Relaxed structures: Pd2AuTe6

Films of Pd2AuTe6 were cut with (10-10) or (11-20) faces. Each has the bulk's composition, and bare surfaces. Indices refer to the conventional cell of the ordered crystal (P-31m). On the hexagonal axes of the simpler crystal in which Pd and Au aren't told apart, (10-10) is of the type {11-20} and (11-20) is of the type {10-10}. The in-plane lattice was held at the bulk's, and all atoms relaxed.

The (10-10) surface of Pd2AuTe6 (P-31m), 12.3 Å film, relaxed in r2SCAN:
18
Lattice="7.1333 0 0 0 5.1774 0 0 0 23.356" pbc="T T F"
Te 2.267 1.263 6.569
Te 4.866 3.914 6.569
Pd 0 0 6.825
Au 3.567 0 8.591
Te 6.061 1.569 8.63
Te 1.072 3.608 8.63
Pd 0 0 10.633
Te 2.321 1.341 10.634
Te 4.812 3.836 10.634
Pd 3.567 0 12.723
Te 5.888 1.341 12.722
Te 1.245 3.836 12.722
Te 2.494 1.569 14.726
Te 4.639 3.608 14.726
Au 0 0 14.765
Pd 3.567 0 16.531
Te 5.834 1.263 16.787
Te 1.3 3.914 16.787

The (10-10) surface of Pd2AuTe6 (P-31m), 12.3 Å film, relaxed in PBEsol:
18
Lattice="7.08 0 0 0 5.0428 0 0 0 23.356" pbc="T T F"
Te 2.202 1.362 6.629
Te 4.878 3.681 6.629
Pd 0 0 6.839
Au 3.54 0 8.581
Te 5.942 1.489 8.658
Te 1.138 3.554 8.658
Pd 0 0 10.671
Te 2.286 1.35 10.653
Te 4.794 3.693 10.653
Pd 3.54 0 12.685
Te 5.826 1.35 12.703
Te 1.254 3.693 12.703
Te 2.402 1.489 14.698
Te 4.678 3.554 14.698
Au 0 0 14.775
Pd 3.54 0 16.517
Te 5.742 1.362 16.727
Te 1.338 3.681 16.727

The (11-20) surface of Pd2AuTe6 (P-31m), 14.2 Å film, relaxed in r2SCAN:
36
Lattice="5.1774 0 0 0 12.3552 0 0 0 26.0594" pbc="T T F"
Te 1.654 0 6.444
Te 1.726 4.053 6.451
Te 1.726 8.303 6.451
Au 0.272 6.178 7.415
Pd 0.282 2.049 7.484
Pd 0.282 10.306 7.484
Te 3.919 0 8.194
Te 3.931 4.055 8.347
Te 3.931 8.3 8.347
Te 1.522 2.123 10.139
Te 1.522 10.232 10.139
Te 1.543 6.178 10.257
Au 0.084 0 11.172
Pd 0.099 4.128 11.191
Pd 0.099 8.227 11.191
Te 3.791 6.178 12.066
Te 3.796 2.131 12.168
Te 3.796 10.225 12.168
Te 1.381 4.047 13.891
Te 1.381 8.308 13.891
Te 1.386 0 13.994
Pd 5.078 2.05 14.868
Au 5.093 6.178 14.887
Pd 5.078 10.306 14.868
Te 3.634 0 15.802
Te 3.655 4.055 15.921
Te 3.655 8.3 15.921
Te 1.246 2.123 17.712
Te 1.246 10.232 17.712
Te 1.258 6.178 17.865
Au 4.905 0 18.644
Pd 4.896 4.129 18.575
Pd 4.896 8.226 18.575
Te 3.452 2.125 19.608
Te 3.524 6.178 19.615
Te 3.452 10.23 19.608

The (11-20) surface of Pd2AuTe6 (P-31m), 14.2 Å film, relaxed in PBEsol:
36
Lattice="5.0428 0 0 0 12.263 0 0 0 26.0594" pbc="T T F"
Te 1.483 0 6.621
Te 1.533 4.017 6.621
Te 1.533 8.246 6.621
Au 0.144 6.132 7.611
Pd 0.146 2.035 7.68
Pd 0.146 10.228 7.68
Te 3.7 0 8.469
Te 3.741 4.03 8.639
Te 3.741 8.233 8.639
Te 1.447 2.112 10.166
Te 1.447 10.151 10.166
Te 1.477 6.132 10.275
Au 0.041 0 11.225
Pd 0.052 4.099 11.238
Pd 0.052 8.164 11.238
Te 3.654 6.132 12.198
Te 3.654 2.119 12.292
Te 3.654 10.144 12.292
Te 1.389 4.012 13.768
Te 1.389 8.251 13.768
Te 1.389 0 13.861
Pd 4.99 2.033 14.821
Au 5.002 6.132 14.834
Pd 4.99 10.23 14.821
Te 3.566 0 15.784
Te 3.596 4.02 15.893
Te 3.596 8.243 15.893
Te 1.302 2.101 17.42
Te 1.302 10.162 17.42
Te 1.343 6.132 17.591
Au 4.899 0 18.448
Pd 4.897 4.096 18.379
Pd 4.897 8.167 18.379
Te 3.51 2.114 19.438
Te 3.56 6.132 19.438
Te 3.51 10.149 19.438
